Relaxed structures: HgZnS2

One point defect at a time was put into strained HgZnS2: S vacancy (next to 3 Hg and 1 Zn); Zn vacancy. The perfect cell has 32 atoms. Its lattice was held, and the atoms relaxed.

HgZnS2 (Cm), under +0.5% of biaxial strain in the (10-10) plane (on the ordered crystal's own axes), relaxed in PBEsol (VASP):
{"group": "Cm", "cell": {"a": 6.801, "b": 3.968, "c": 6.611, "beta": 90.01}, "sites": [["Hg", "2a", 0.3332, 0, 0.5119], ["S", "2a", 0.1685, 0.5, 0.3483], ["S", "2a", 0.332, 0, 0.8918], ["Zn", "2a", 0.1663, 0.5, 0.998]]}

A neutral S vacancy (next to 3 Hg and 1 Zn) in HgZnS2 (Cm), under +0.5% of biaxial strain in the (10-10) plane (on the ordered crystal's own axes), 32-atom cell, relaxed in PBEsol (VASP):
31
Lattice="0 6.6111 -6.8008 0 6.6117 6.8015 7.9356 6.6114 0.0003" pbc="T T T"
Hg 4.494 9.944 -4.864
S 0.021 7.331 -4.54
S 3.992 10.855 -2.476
S 7.911 10.855 -2.476
Zn 3.95 6.576 -2.287
Zn 4.019 13.199 -2.25
Zn 7.884 13.199 -2.25
S 7.819 17.468 -2.079
Hg 1.903 3.23 -1.195
S 1.969 7.284 -1.16
S 5.952 7.342 -1.166
Hg 2.065 9.841 -1.194
Hg 5.952 9.943 -1.158
S 5.952 13.91 -1.099
Hg 5.952 16.581 -0.515
Zn 1.946 6.563 1.112
Zn 5.952 7.203 1.129
Zn 5.952 13.112 1.145
Zn 2.022 13.174 1.113
S 2.133 4.217 1.16
S 1.835 10.829 1.16
S 5.952 10.776 1.197
Hg 7.409 16.556 1.938
S 3.947 7.331 2.261
S 3.982 13.888 2.25
S 7.921 13.888 2.25
Hg 0.125 3.309 2.391
Hg 3.842 9.92 2.392
Zn 0.018 6.576 4.514
S 4.085 10.857 4.722
S 1.998 7.284 5.641

A neutral Zn vacancy in HgZnS2 (Cm), under +0.5% of biaxial strain in the (10-10) plane (on the ordered crystal's own axes), 32-atom cell, relaxed in PBEsol (VASP):
31
Lattice="0 6.6111 -6.8008 0 6.6117 6.8015 7.9356 6.6114 0.0003" pbc="T T T"
S 5.952 11.139 -5.677
Hg 4.085 9.892 -4.607
S 0.054 7.276 -4.502
Zn 0.052 6.647 -2.278
Zn 4.015 6.657 -2.291
S 3.98 10.911 -2.255
S 7.923 10.911 -2.255
Zn 3.915 13.258 -2.277
S 7.914 17.527 -2.276
S 5.952 7.293 -1.195
S 5.952 13.939 -1.153
Hg 1.996 3.245 -1.141
S 2.016 7.33 -1.116
Hg 5.952 9.731 -1.13
Hg 1.972 9.856 -1.141
Hg 5.952 16.456 -0.996
S 5.952 10.887 1.144
Zn 5.952 13.224 1.112
S 1.967 4.299 1.167
Zn 1.992 6.648 1.179
S 2 10.91 1.168
Zn 1.976 13.259 1.179
S 3.988 13.967 2.232
S 7.915 13.967 2.232
Hg 7.818 16.504 2.194
Hg 0 3.1 2.275
S 3.913 7.276 2.299
Hg 3.968 9.712 2.275
S 3.99 10.916 4.525
Zn 7.888 13.269 4.51
S 1.951 7.33 5.685
